Relaxed structures: CaO

In CaO, every Ca atom was replaced by Zn or Sr. Each began in the structure of CaO, and the atoms and the lattice relaxed within its symmetry.

CaO (Fm-3m), relaxed in revPBE+D3(BJ) (CP2K):
{"group": "Fm-3m", "cell": {"a": 4.802}, "sites": [["Ca", "4a", 0, 0, 0], ["O", "4b", 0, 0, 0.5]]}

SrO (Fm-3m), relaxed in revPBE+D3(BJ) (CP2K):
{"group": "Fm-3m", "cell": {"a": 5.189}, "sites": [["O", "4b", 0, 0, 0.5], ["Sr", "4a", 0, 0, 0]]}
